Relaxed structures: FeSbO4

Films of FeSbO4 with (110) faces were cut to different thicknesses. Each has the bulk's composition, and bare surfaces. Indices refer to the conventional cell of the ordered crystal (I41md). The in-plane lattice was held at the bulk's, and all atoms relaxed.

The (110) surface of FeSbO4 (I41md), 4.7 Å film, spin-polarized, relaxed in PBE (VASP):
12
Lattice="5.6144 0.0006 0 -2.3238 5.1109 0 0 0 17.1561" pbc="T T F"
O 2.091 0.451 6.387
O 3.782 2.959 6.404
Sb 3.485 1.336 7.43
Fe -0.577 3.996 7.373
O 1.404 4.592 8.13
O -0.312 2 8.155
O 2.495 2 9.001
O -1.403 4.592 9.026
Sb 0.678 1.336 9.726
Fe 2.23 3.996 9.783
O 4.898 0.451 10.769
O 0.974 2.959 10.752

The (110) surface of FeSbO4 (I41md), 7.1 Å film, spin-polarized, relaxed in PBE (VASP):
18
Lattice="5.6144 0.0006 0 -2.3238 5.1109 0 0 0 19.5168" pbc="T T F"
O 2.159 0.234 6.504
O 3.989 3.023 6.488
Sb 3.594 1.29 7.426
Fe -0.308 3.827 7.525
O -0.247 2.046 8.242
O 1.345 4.509 8.321
O 2.457 2.078 8.888
O -1.56 4.547 8.93
Sb 0.811 1.259 9.758
Fe 2.488 3.864 9.758
O 4.785 0.463 10.587
O 0.875 3.097 10.629
O 3.547 3.091 11.196
O 1.965 0.622 11.275
Fe 3.611 1.303 11.992
Sb -0.313 3.805 12.09
O -0.681 2.062 13.012
O 1.1 4.883 13.029

The (110) surface of FeSbO4 (I41md), 9.4 Å film, spin-polarized, relaxed in PBE (VASP):
24
Lattice="5.6144 0.0006 0 -2.3238 5.1109 0 0 0 21.8775" pbc="T T F"
O 3.913 3.046 6.433
O 2.041 0.297 6.451
Sb 3.523 1.332 7.373
Fe -0.373 3.881 7.451
O -0.32 2.082 8.245
O 1.219 4.555 8.224
O 2.416 2.114 8.865
O -1.611 4.59 8.904
Fe 2.464 3.908 9.735
Sb 0.784 1.3 9.766
O 4.798 0.444 10.636
O 0.891 3.12 10.647
O 2.053 0.564 11.231
O 3.636 3 11.242
Fe 3.626 1.352 12.143
Sb -0.378 3.856 12.111
O -0.449 2.035 12.973
O 1.254 4.669 13.013
O -1.482 4.637 13.633
O 2.381 2 13.653
Fe 0.789 1.326 14.426
Sb 2.361 3.887 14.505
O 5.075 0.491 15.444
O 0.879 2.853 15.426
